Relaxed structures: Rb2NbCl6

In Rb2NbCl6, one Cl atom in 24 was replaced by O, S or I. All runs used one cell of 36 atoms, in which the atoms and the lattice relaxed.

Rb2NbCl6 (Fm-3m), relaxed in r2SCAN+D3(BJ)-ATM:
{"group": "Fm-3m", "cell": {"a": 9.968}, "sites": [["Cl", "24e", 0, 0, 0.2422], ["Nb", "4a", 0, 0, 0], ["Rb", "8c", 0.25, 0.25, 0.25]]}

O substituting for Cl in Rb2NbCl6 (Fm-3m), 1 in 24, relaxed in r2SCAN:
{"group": "P4mm", "cell": {"a": 10.043, "c": 10.09}, "sites": [["Cl", "1a", 0, 0, 0.2411], ["Cl", "1a", 0, 0, 0.7631], ["Cl", "1b", 0.5, 0.5, 0.233], ["Cl", "2c", 0, 0.5, 0.2627], ["Cl", "2c", 0, 0.5, 0.7407], ["Cl", "4e", 0, 0.2403, 0.0017], ["Cl", "4e", 0, 0.2596, 0.5006], ["Cl", "4f", 0.2405, 0.5, 0.5048], ["Cl", "4f", 0.2584, 0.5, 0.9915], ["Nb", "1a", 0, 0, 0.0034], ["Nb", "1b", 0.5, 0.5, 0.9677], ["Nb", "2c", 0, 0.5, 0.502], ["O", "1b", 0.5, 0.5, 0.7974], ["Rb", "4d", 0.25, 0.25, 0.7496], ["Rb", "4d", 0.2582, 0.2582, 0.2477]]}

O substituting for Cl in Rb2NbCl6 (Fm-3m), 1 in 24, relaxed in PBEsol:
{"group": "P4mm", "cell": {"a": 9.919, "c": 10.013}, "sites": [["Cl", "1a", 0, 0, 0.2415], ["Cl", "1a", 0, 0, 0.7627], ["Cl", "1b", 0.5, 0.5, 0.233], ["Cl", "2c", 0, 0.5, 0.2621], ["Cl", "2c", 0, 0.5, 0.7412], ["Cl", "4e", 0, 0.2417, 0.0016], ["Cl", "4e", 0, 0.2585, 0.5006], ["Cl", "4f", 0.2419, 0.5, 0.5044], ["Cl", "4f", 0.257, 0.5, 0.9926], ["Nb", "1a", 0, 0, 0.0034], ["Nb", "1b", 0.5, 0.5, 0.9683], ["Nb", "2c", 0, 0.5, 0.5018], ["O", "1b", 0.5, 0.5, 0.796], ["Rb", "4d", 0.2505, 0.2505, 0.75], ["Rb", "4d", 0.2589, 0.2589, 0.247]]}

O substituting for Cl in Rb2NbCl6 (Fm-3m), 1 in 24, relaxed in r2SCAN+D3(BJ)-ATM:
{"group": "P4mm", "cell": {"a": 9.938, "c": 9.984}, "sites": [["Cl", "1a", 0, 0, 0.2431], ["Cl", "1a", 0, 0, 0.7606], ["Cl", "1b", 0.5, 0.5, 0.2353], ["Cl", "2c", 0, 0.5, 0.2603], ["Cl", "2c", 0, 0.5, 0.7427], ["Cl", "4e", 0, 0.2425, 0.0015], ["Cl", "4e", 0, 0.2574, 0.5002], ["Cl", "4f", 0.2428, 0.5, 0.5051], ["Cl", "4f", 0.2563, 0.5, 0.9923], ["Nb", "1a", 0, 0, 0.0031], ["Nb", "1b", 0.5, 0.5, 0.9677], ["Nb", "2c", 0, 0.5, 0.5018], ["O", "1b", 0.5, 0.5, 0.7956], ["Rb", "4d", 0.2503, 0.2503, 0.7494], ["Rb", "4d", 0.2575, 0.2575, 0.2478]]}

S substituting for Cl in Rb2NbCl6 (Fm-3m), 1 in 24, relaxed in r2SCAN:
{"group": "P4mm", "cell": {"a": 10.064, "c": 10.13}, "sites": [["Cl", "1a", 0, 0, 0.2419], ["Cl", "1a", 0, 0, 0.7653], ["Cl", "1b", 0.5, 0.5, 0.2318], ["Cl", "2c", 0, 0.5, 0.2629], ["Cl", "2c", 0, 0.5, 0.7398], ["Cl", "4e", 0, 0.2399, 0.0031], ["Cl", "4e", 0, 0.2601, 0.5011], ["Cl", "4f", 0.2394, 0.5, 0.502], ["Cl", "4f", 0.2599, 0.5, 0.9985], ["Nb", "1a", 0, 0, 0.0053], ["Nb", "1b", 0.5, 0.5, 0.9713], ["Nb", "2c", 0, 0.5, 0.5013], ["Rb", "4d", 0.2474, 0.2474, 0.752], ["Rb", "4d", 0.2578, 0.2578, 0.2487], ["S", "1b", 0.5, 0.5, 0.755]]}

S substituting for Cl in Rb2NbCl6 (Fm-3m), 1 in 24, relaxed in PBEsol:
{"group": "P4mm", "cell": {"a": 9.94, "c": 10.026}, "sites": [["Cl", "1a", 0, 0, 0.2432], ["Cl", "1a", 0, 0, 0.7647], ["Cl", "1b", 0.5, 0.5, 0.231], ["Cl", "2c", 0, 0.5, 0.2622], ["Cl", "2c", 0, 0.5, 0.7412], ["Cl", "4e", 0, 0.2412, 0.0033], ["Cl", "4e", 0, 0.2589, 0.5015], ["Cl", "4f", 0.2409, 0.5, 0.5023], ["Cl", "4f", 0.2585, 0.5, 0.9979], ["Nb", "1a", 0, 0, 0.0055], ["Nb", "1b", 0.5, 0.5, 0.9707], ["Nb", "2c", 0, 0.5, 0.5017], ["Rb", "4d", 0.2483, 0.2483, 0.7525], ["Rb", "4d", 0.2584, 0.2584, 0.2483], ["S", "1b", 0.5, 0.5, 0.7516]]}

S substituting for Cl in Rb2NbCl6 (Fm-3m), 1 in 24, relaxed in r2SCAN+D3(BJ)-ATM:
{"group": "P4mm", "cell": {"a": 9.961, "c": 10.023}, "sites": [["Cl", "1a", 0, 0, 0.244], ["Cl", "1a", 0, 0, 0.7627], ["Cl", "1b", 0.5, 0.5, 0.2342], ["Cl", "2c", 0, 0.5, 0.2605], ["Cl", "2c", 0, 0.5, 0.7418], ["Cl", "4e", 0, 0.2421, 0.0029], ["Cl", "4e", 0, 0.2578, 0.5007], ["Cl", "4f", 0.2415, 0.5, 0.5019], ["Cl", "4f", 0.2577, 0.5, 0.9988], ["Nb", "1a", 0, 0, 0.005], ["Nb", "1b", 0.5, 0.5, 0.9716], ["Nb", "2c", 0, 0.5, 0.5011], ["Rb", "4d", 0.2474, 0.2474, 0.7521], ["Rb", "4d", 0.2569, 0.2569, 0.2493], ["S", "1b", 0.5, 0.5, 0.753]]}

I substituting for Cl in Rb2NbCl6 (Fm-3m), 1 in 24, relaxed in r2SCAN:
{"group": "P4mm", "cell": {"a": 10.136, "c": 10.221}, "sites": [["Cl", "1a", 0, 0, 0.2388], ["Cl", "1a", 0, 0, 0.7636], ["Cl", "1b", 0.5, 0.5, 0.2484], ["Cl", "2c", 0, 0.5, 0.2596], ["Cl", "2c", 0, 0.5, 0.7337], ["Cl", "4e", 0, 0.2387, 0.0008], ["Cl", "4e", 0, 0.2609, 0.4982], ["Cl", "4f", 0.237, 0.5, 0.4926], ["Cl", "4f", 0.2615, 0.5, 0.0111], ["I", "1b", 0.5, 0.5, 0.74], ["Nb", "1a", 0, 0, 0.0028], ["Nb", "1b", 0.5, 0.5, 0.0122], ["Nb", "2c", 0, 0.5, 0.4958], ["Rb", "4d", 0.2414, 0.2414, 0.7505], ["Rb", "4d", 0.2495, 0.2495, 0.2508]]}

I substituting for Cl in Rb2NbCl6 (Fm-3m), 1 in 24, relaxed in PBEsol:
{"group": "P4mm", "cell": {"a": 10.027, "c": 10.084}, "sites": [["Cl", "1a", 0, 0, 0.2404], ["Cl", "1a", 0, 0, 0.7624], ["Cl", "1b", 0.5, 0.5, 0.2492], ["Cl", "2c", 0, 0.5, 0.2581], ["Cl", "2c", 0, 0.5, 0.7353], ["Cl", "4e", 0, 0.2397, 0.0008], ["Cl", "4e", 0, 0.26, 0.4984], ["Cl", "4f", 0.2383, 0.5, 0.4929], ["Cl", "4f", 0.2604, 0.5, 0.0104], ["I", "1b", 0.5, 0.5, 0.7377], ["Nb", "1a", 0, 0, 0.0029], ["Nb", "1b", 0.5, 0.5, 0.0116], ["Nb", "2c", 0, 0.5, 0.496], ["Rb", "4d", 0.2417, 0.2417, 0.7511], ["Rb", "4d", 0.2499, 0.2499, 0.2506]]}

I substituting for Cl in Rb2NbCl6 (Fm-3m), 1 in 24, relaxed in r2SCAN+D3(BJ)-ATM:
{"group": "P4mm", "cell": {"a": 10.032, "c": 10.116}, "sites": [["Cl", "1a", 0, 0, 0.2415], ["Cl", "1a", 0, 0, 0.7619], ["Cl", "1b", 0.5, 0.5, 0.2499], ["Cl", "2c", 0, 0.5, 0.2574], ["Cl", "2c", 0, 0.5, 0.7361], ["Cl", "4e", 0, 0.2409, 0.0013], ["Cl", "4e", 0, 0.2587, 0.4984], ["Cl", "4f", 0.2391, 0.5, 0.4922], ["Cl", "4f", 0.2592, 0.5, 0.0103], ["I", "1b", 0.5, 0.5, 0.7378], ["Nb", "1a", 0, 0, 0.0032], ["Nb", "1b", 0.5, 0.5, 0.0116], ["Nb", "2c", 0, 0.5, 0.4959], ["Rb", "4d", 0.2415, 0.2415, 0.7509], ["Rb", "4d", 0.249, 0.249, 0.2507]]}
